Relaxed structures: Rb2SnTe5

In Rb2SnTe5, one Te atom in 20 (6-fold site) was replaced by As, Sb or I. All runs used one cell of 32 atoms, in which the atoms and the lattice relaxed.

Rb2SnTe5 (Fmmm), relaxed in r2SCAN (doubtful: the k-mesh, or the interpolation on it, may be too coarse):
{"group": "Fmmm", "cell": {"a": 12.404, "b": 12.631, "c": 15.729}, "sites": [["Rb", "8e", 0.25, 0.25, 0], ["Rb", "8f", 0.25, 0.25, 0.25], ["Sn", "8i", 0, 0, 0.2521], ["Te", "4a", 0, 0, 0], ["Te", "4b", 0, 0, 0.5], ["Te", "16m", 0, 0.1709, 0.3654], ["Te", "16n", 0.1731, 0, 0.1388]]}

Rb2SnTe5 (Fmmm), relaxed in PBEsol (doubtful: the k-mesh, or the interpolation on it, may be too coarse):
{"group": "Fmmm", "cell": {"a": 12.065, "b": 12.356, "c": 15.464}, "sites": [["Rb", "8e", 0.25, 0.25, 0], ["Rb", "8f", 0.25, 0.25, 0.25], ["Sn", "8i", 0, 0, 0.2527], ["Te", "4a", 0, 0, 0], ["Te", "4b", 0, 0, 0.5], ["Te", "16m", 0, 0.1757, 0.3675], ["Te", "16n", 0.1787, 0, 0.138]]}

As substituting for Te (6-fold site) in Rb2SnTe5 (Fmmm), 1 in 20, spin-polarized, relaxed in r2SCAN (doubtful: the k-mesh, or the interpolation on it, may be too coarse):
32
Lattice="-4.4807 4.4578 -7.8499 4.4578 -4.4807 -7.8499 -8.7634 -8.7634 -0.0271" pbc="T T T"
Rb -8.788 -8.782 -15.662
Rb -4.398 -4.413 -15.65
Te -5.851 -7.29 -13.891
Te -2.929 -1.508 -13.821
Te -4.324 -8.793 -11.78
Rb -8.824 -8.703 -11.735
Rb -4.224 -4.448 -11.706
Te 0.032 -4.437 -11.738
Te -4.445 0.025 -11.719
Te -5.864 -7.275 -9.65
Te -7.303 -2.834 -9.672
Te 1.517 -2.952 -9.576
Te -2.891 -1.494 -9.608
Te -10.436 -5.967 -9.437
Te -1.567 -6.037 -9.402
Sn -4.313 -8.782 -7.868
Sn -8.849 -4.379 -7.871
Sn -4.436 0.034 -7.852
Rb -8.771 -8.776 -7.812
Sn 0.001 -4.468 -7.762
Rb -4.402 -4.387 -7.8
Te -5.874 -10.343 -6.163
Te -5.966 -1.497 -6.121
As -2.947 -7.417 -6.034
Te -7.279 -5.839 -6.041
Te -1.496 -2.918 -5.971
Te -2.953 1.516 -5.976
Te -4.215 -8.684 -4.147
Rb -8.692 -8.812 -3.885
Rb -4.437 -4.213 -3.856
Te -7.264 -5.852 -1.8
Te -1.483 -2.879 -1.759

As substituting for Te (6-fold site) in Rb2SnTe5 (Fmmm), 1 in 20, spin-polarized, relaxed in PBEsol (doubtful: the k-mesh, or the interpolation on it, may be too coarse):
32
Lattice="-4.3778 4.353 -7.7164 4.353 -4.3778 -7.7164 -8.5237 -8.5237 -0.0296" pbc="T T T"
Rb -4.29 -4.289 -15.384
Rb -0.027 -0.022 -15.376
Te -5.744 -7.058 -13.629
Te -2.813 -1.513 -13.558
Te -4.192 -8.558 -11.574
Rb -8.57 -8.503 -11.547
Rb -4.173 -4.313 -11.522
Te 0.035 -4.33 -11.531
Te -4.348 0.018 -11.517
Te -5.742 -7.049 -9.517
Te -7.059 -2.693 -9.502
Te -2.776 -1.5 -9.481
Te 1.539 -2.826 -9.413
Te -1.55 -5.915 -9.288
Te -10.185 -5.819 -9.338
Sn -4.168 -8.533 -7.722
Rb -4.276 -4.278 -7.668
Sn -8.612 -4.247 -7.725
Sn -4.321 0.045 -7.726
Rb -0.009 -0.015 -7.659
Sn 0.014 -4.352 -7.623
Te -5.739 -10.105 -6.024
Te -5.853 -1.487 -5.987
As -2.799 -7.164 -5.917
Te -7.046 -5.732 -5.913
Te -2.828 1.538 -5.881
Te -1.5 -2.801 -5.842
Te -4.099 -8.465 -4.04
Rb -8.491 -8.558 -3.831
Rb -4.3 -4.16 -3.806
Te -7.037 -5.73 -1.801
Te -1.488 -2.763 -1.764

As substituting for Te (6-fold site) in Rb2SnTe5 (Fmmm), 1 in 20, spin-polarized, relaxed in HSE06 (doubtful):
32
Lattice="-4.4625 4.4513 -7.7622 4.4513 -4.4625 -7.7622 -8.8626 -8.8626 -0.0135" pbc="T T T"
Rb -8.872 -8.867 -15.473
Rb -4.426 -4.448 -15.476
Te -5.908 -7.337 -13.758
Te -2.929 -1.516 -13.696
Te -4.386 -8.843 -11.635
Rb -8.928 -8.734 -11.59
Rb -4.215 -4.497 -11.569
Te 0.013 -4.444 -11.6
Te -4.437 0.02 -11.59
Te -7.386 -2.929 -9.595
Te -5.924 -7.332 -9.495
Te 1.479 -2.978 -9.508
Te -2.897 -1.507 -9.469
Te -10.519 -6.062 -9.307
Te -1.608 -6.065 -9.287
Sn -8.92 -4.463 -7.788
Rb -8.861 -8.866 -7.711
Sn -4.412 -8.869 -7.738
Sn -0.03 -4.487 -7.695
Rb -4.443 -4.421 -7.713
Sn -4.456 0.001 -7.739
Te -5.985 -10.442 -6.1
Te -6.003 -1.547 -6.073
Te -7.332 -5.902 -5.996
As -3.04 -7.497 -5.923
Te -1.51 -2.924 -5.934
Te -2.977 1.48 -5.873
Te -4.304 -8.76 -4.061
Rb -8.729 -8.923 -3.827
Rb -4.492 -4.21 -3.807
Te -7.327 -5.918 -1.733
Te -1.502 -2.892 -1.706

Sb substituting for Te (6-fold site) in Rb2SnTe5 (Fmmm), 1 in 20, spin-polarized, relaxed in r2SCAN (doubtful: the k-mesh, or the interpolation on it, may be too coarse):
32
Lattice="-4.5173 4.4859 -7.9094 4.4859 -4.5173 -7.9094 -8.7406 -8.7406 -0.0404" pbc="T T T"
Rb -0.067 0 -15.751
Te -5.836 -7.272 -13.981
Te -2.949 -1.496 -13.939
Te -4.293 -8.794 -11.869
Te 0.068 -4.434 -11.866
Rb -8.861 -8.562 -11.838
Rb -4.072 -4.522 -11.805
Te -4.461 0.04 -11.838
Te -5.842 -7.288 -9.761
Te 1.506 -2.995 -9.695
Te -7.369 -2.868 -9.742
Te -2.892 -1.465 -9.715
Te -1.592 -6.093 -9.361
Te -10.5 -5.998 -9.334
Sn -4.3 -8.801 -7.966
Sn -4.451 0.051 -7.96
Sn -8.872 -4.37 -7.86
Rb -4.442 -4.332 -7.923
Rb -8.834 0.06 -7.923
Sn 0.015 -4.487 -7.824
Rb 0.016 -0.051 -7.841
Te -5.857 -10.359 -6.275
Te -5.983 -1.481 -6.256
Te -7.256 -5.82 -6.071
Te -2.977 1.525 -6.061
Sb -2.802 -7.303 -6.044
Te -1.481 -2.933 -6.029
Te -4.223 -8.725 -4.076
Rb -8.547 -8.846 -3.929
Rb -4.507 -4.057 -3.896
Te -7.272 -5.826 -1.852
Te -1.45 -2.876 -1.805

Sb substituting for Te (6-fold site) in Rb2SnTe5 (Fmmm), 1 in 20, spin-polarized, relaxed in PBEsol (doubtful: the k-mesh, or the interpolation on it, may be too coarse):
32
Lattice="-4.4139 4.3739 -7.7769 4.3739 -4.4139 -7.7769 -8.4927 -8.4927 -0.0502" pbc="T T T"
Rb -0.073 -0.01 -15.489
Te -5.726 -7.044 -13.731
Te -2.849 -1.516 -13.677
Te -4.177 -8.571 -11.68
Rb -8.584 -8.408 -11.659
Te 0.059 -4.335 -11.656
Rb -4.056 -4.38 -11.615
Te -4.399 -0.005 -11.635
Te -5.722 -7.057 -9.632
Te -7.102 -2.708 -9.592
Te -2.781 -1.475 -9.587
Te 1.535 -2.859 -9.527
Te -1.565 -5.959 -9.261
Te -10.234 -5.84 -9.256
Sn -4.14 -8.533 -7.831
Rb -4.32 -4.221 -7.791
Rb -8.615 0.074 -7.791
Sn -4.33 0.064 -7.832
Sn 0.033 -4.361 -7.691
Sn -8.617 -4.223 -7.743
Rb 0.01 -0.053 -7.712
Te -5.701 -10.095 -6.125
Te -5.855 -1.461 -6.097
Te -7.024 -5.706 -5.955
Te -2.85 1.543 -5.964
Sb -2.637 -7.031 -5.939
Te -1.496 -2.829 -5.9
Te -4.101 -8.495 -4.007
Rb -8.388 -8.564 -3.883
Rb -4.36 -4.036 -3.838
Te -7.037 -5.702 -1.855
Te -1.455 -2.761 -1.81

Sb substituting for Te (6-fold site) in Rb2SnTe5 (Fmmm), 1 in 20, spin-polarized, relaxed in HSE06 (doubtful):
32
Lattice="-4.5788 4.6136 -7.8507 4.6136 -4.5788 -7.8507 -8.7541 -8.7541 0.0332" pbc="T T T"
Rb 0.016 0.035 -15.642
Te -5.738 -7.23 -13.812
Te -2.909 -1.384 -13.822
Te -4.19 -8.787 -11.689
Rb -8.971 -8.191 -11.689
Rb -3.759 -4.6 -11.724
Te 0.2 -4.396 -11.726
Te -4.441 0.155 -11.73
Te -5.745 -7.307 -9.617
Te 1.551 -3.045 -9.585
Te -7.417 -2.821 -9.557
Te -2.897 -1.369 -9.633
Te -1.558 -6.154 -9.156
Te -10.548 -5.952 -9.083
Rb -4.393 -4.325 -7.855
Sn -4.506 0.09 -7.895
Rb -8.921 0.203 -7.855
Sn -4.276 -8.873 -7.821
Rb 0.018 -0.001 -7.791
Sn 0.071 -4.525 -7.709
Sn -8.909 -4.313 -7.667
Te -5.928 -10.525 -6.4
Te -6.128 -1.532 -6.427
Te -7.248 -5.756 -5.961
Te -1.402 -2.927 -5.972
Te -3.044 1.552 -5.991
Sb -2.756 -7.352 -5.943
Te -4.111 -8.707 -3.912
Rb -4.617 -3.777 -3.874
Rb -8.209 -8.988 -3.839
Te -7.325 -5.762 -1.766
Te -1.386 -2.914 -1.782

I substituting for Te (6-fold site) in Rb2SnTe5 (Fmmm), 1 in 20, relaxed in r2SCAN (doubtful: the k-mesh, or the interpolation on it, may be too coarse):
32
Lattice="-4.4727 4.5367 -8.0214 4.5367 -4.4727 -8.0214 -8.652 -8.652 0.0683" pbc="T T T"
Rb -8.553 -8.545 -15.88
Te -2.862 -1.383 -14.163
Te -5.709 -7.107 -14.005
Rb -4.645 -4.075 -11.954
Rb 0.144 -0.185 -11.989
Te -4.169 -8.673 -11.868
Te -8.828 -4.324 -11.724
Te -5.817 -7.139 -9.921
Te -1.224 -5.729 -9.915
Te -2.841 -1.409 -9.88
Te -10.141 -5.637 -9.592
Te 1.841 -2.663 -9.496
Te -7.063 -2.558 -9.327
Sn -4.625 -9.129 -8.158
Sn -4.336 0.168 -8.132
Rb 0.129 -8.74 -7.989
Rb -4.235 -4.376 -7.989
Rb -8.577 -8.585 -7.859
Sn 0.218 -4.287 -7.945
Sn -8.631 -4.127 -7.702
Te -2.794 1.711 -6.452
I -2.76 -7.264 -6.423
Te -5.807 -1.302 -6.225
Te -1.414 -2.894 -6.141
Te -7.139 -5.741 -5.983
Te -5.805 -10.309 -5.633
Te -4.387 0.118 -4.099
Te 0.087 -4.418 -4.009
Rb -0.217 0.112 -3.967
Rb -4.107 -4.677 -3.933
Te -7.171 -5.849 -1.899
Te -1.441 -2.873 -1.859

I substituting for Te (6-fold site) in Rb2SnTe5 (Fmmm), 1 in 20, relaxed in PBEsol (doubtful: the k-mesh, or the interpolation on it, may be too coarse):
32
Lattice="-4.3577 4.4106 -7.8553 4.4106 -4.3577 -7.8553 -8.444 -8.444 0.0566" pbc="T T T"
Rb -8.365 -8.345 -15.562
Te -2.746 -1.4 -13.838
Te -5.621 -6.906 -13.675
Rb -4.386 -4.035 -11.711
Rb 0.097 -0.126 -11.737
Te -4.029 -8.414 -11.631
Te -8.559 -4.175 -11.5
Te -5.74 -6.909 -9.739
Te -1.289 -5.673 -9.72
Te -2.722 -1.423 -9.692
Te -9.953 -5.569 -9.481
Te 1.778 -2.606 -9.402
Te -6.895 -2.51 -9.246
Sn -4.519 -8.903 -7.997
Sn -4.25 0.135 -7.949
Rb 0.115 -8.537 -7.817
Rb -4.153 -4.269 -7.817
Sn 0.175 -4.209 -7.787
Rb -8.371 -8.391 -7.707
Sn -8.454 -4.07 -7.575
Te -2.702 1.682 -6.26
I -2.696 -7.08 -6.229
Te -5.724 -1.34 -6.062
Te -1.427 -2.773 -5.983
Te -6.933 -5.647 -5.82
Te -5.714 -10.099 -5.542
Te -4.263 0.121 -3.992
Rb -4.062 -4.413 -3.855
Te 0.094 -4.29 -3.915
Rb -0.153 0.071 -3.882
Te -6.935 -5.767 -1.884
Te -1.45 -2.749 -1.837

I substituting for Te (6-fold site) in Rb2SnTe5 (Fmmm), 1 in 20, relaxed in HSE06 (doubtful):
32
Lattice="-4.4965 4.5744 -7.9442 4.5744 -4.4965 -7.9442 -8.7067 -8.7067 0.0822" pbc="T T T"
Rb -8.594 -8.596 -15.724
Te -2.884 -1.362 -14.056
Te -5.734 -7.155 -13.884
Rb 0.178 -0.21 -11.876
Rb -4.756 -4.077 -11.825
Te -4.201 -8.737 -11.723
Te -8.889 -4.354 -11.597
Te -5.816 -7.206 -9.787
Te -1.186 -5.721 -9.85
Te -2.878 -1.409 -9.77
Te -10.185 -5.649 -9.467
Te 1.882 -2.653 -9.391
Te -7.091 -2.556 -9.192
Sn -4.638 -9.174 -8.023
Sn -4.35 0.186 -8.044
Rb 0.142 -8.791 -7.904
Rb -4.256 -4.394 -7.904
Sn 0.25 -4.286 -7.893
Rb -8.634 -8.633 -7.78
Sn -8.672 -4.136 -7.613
I -2.775 -7.311 -6.374
Te -2.791 1.745 -6.423
Te -1.401 -2.922 -6.112
Te -5.809 -1.274 -6.139
Te -7.194 -5.773 -5.94
Te -5.841 -10.376 -5.544
Te -4.397 0.139 -4.057
Te 0.082 -4.453 -3.982
Rb -4.116 -4.795 -3.881
Rb -0.249 0.14 -3.931
Te -7.245 -5.855 -1.843
Te -1.448 -2.917 -1.826
